RbFeS2O8 (P-3m1)

The starting structure is Materials Project mp-1209220.

Method
VASP relaxed the atoms and the lattice in PBE+U, with PBE PAW potentials (O, S, Fe_pv, Rb_sv), a 520 eV cutoff, Gaussian smearing of 0.05 eV, U = 5.3 eV on Fe d and 5×3×3 k-points along the computed cell's own vectors. r2SCAN was run once at that geometry, with no U, from the same starting spins. The spins are collinear and spin–orbit coupling is left out, so no moment has an orbital part. An atom's moment is the part within a sphere round it, so the atoms' moments needn't add up to the cell's. In a test, such moments on V to Ni lay typically 0.2 to 0.4 μB from measured ordered moments. In a test, a search of spin orders like the one below ended with antiparallel spins for three in four known antiferromagnets, and with parallel ones for seven in eight ferromagnets.

Computing times, on virtual CPUs of a shared server
Method | k-points | Work | Runs | Total CPU time
PBE+U (VASP) | 5×3×3 | 1 cell of 24 atoms, relaxed | 9 | 2.1 h
r2SCAN (VASP) | 5×3×3 | 1 cell of 24 atoms, fixed geometry | 1 | 79 min
A total includes any relaxation, mostly from another method's geometry, and further runs for band edges, spin states, other properties or references, whose cells and meshes can differ.

A machine-learned potential finds that the relaxed structure, once disturbed, distorts and gains about 21 meV per atom or more. The PBE+U formation energy is against the pure elements, each relaxed by the same method but with no U on Fe. It includes the fitted corrections of Wang et al. (2021) that the Materials Project uses: −0.687 eV for each O and −2.256 eV for each Fe. In a test on known compounds, such values lay typically 0.05 eV per atom from measured enthalpies, and over 0.18 in one case of ten. It doesn't show whether the crystal is stable against other compounds.

Structure
The crystal is trigonal (P-3m1). Its 24-atom cell in extended XYZ format, in Å:
24
Lattice="-5.1804 0 0 0 0 -8.2597 0 -8.9728 0" pbc="T T T"
O 0 -7.385 -7.037
O -3.965 -5.28 -7.037
O -3.806 -8.179 -1.223
O -1.216 -5.28 -7.037
O -2.59 -6.074 -1.223
O -1.375 -8.179 -1.223
O 0 -5.982 -5.076
O -2.59 -7.477 -3.184
O -2.59 -2.899 -7.037
O -1.375 -0.794 -7.037
O -1.216 -3.693 -1.223
O -3.806 -0.794 -7.037
O 0 -1.587 -1.223
O -3.965 -3.693 -1.223
O -2.59 -1.495 -5.076
O 0 -2.991 -3.184
S 0 -5.982 -6.535
S -2.59 -7.477 -1.725
S -2.59 -1.495 -6.535
S 0 -2.991 -1.725
Fe 0 0 0
Fe -2.59 -4.486 0
Rb 0 0 -4.13
Rb -2.59 -4.486 -4.13

Spin moments in μB, in the same order of atoms:
PBE+U: 0.05 −0.06 0.06 −0.06 −0.05 0.06 −0.01 0.01 −0.05 0.06 −0.06 0.06 0.05 −0.06 0.01 −0.01 0.00 0.00 0.00 0.00 4.37 −4.37 0.00 0.00
r2SCAN: 0.07 −0.08 0.08 −0.08 −0.07 0.08 −0.01 0.01 −0.07 0.08 −0.08 0.08 0.07 −0.08 0.01 −0.01 −0.01 0.01 0.01 −0.01 4.21 −4.21 0.00 0.00

Results
Net spin moment of the 24-atom cell: PBE+U gives 0.00 μB, r2SCAN gives 0.00 μB
Formation energy: PBE+U gives −1.982 eV/atom
Volume: PBE+U gives 16.00 Å³ per atom

In PBE+U the state given has antiparallel spins that cancel, and a gap at the computed k-points. Its spins started with sizes of 5 μB on Fe. The cell was doubled to hold this order. The crystal was first relaxed from a start with parallel spins, and two other patterns of signs were then tried at that geometry. The lower lay 11 meV per atom of Fe below the first state, so it was relaxed in its turn and is the one given. The first had parallel spins, with a net moment of 10.00 μB for this cell. An order that wasn't tried may lie lower. The relaxation kept the symmetry of the atoms and their starting spins. Any distortions of under 0.02 Å were then averaged out. The crystal started in the space group P321 and ended in P-3m1. That change may belong to this one state at 0 K, and need not be seen in a sample.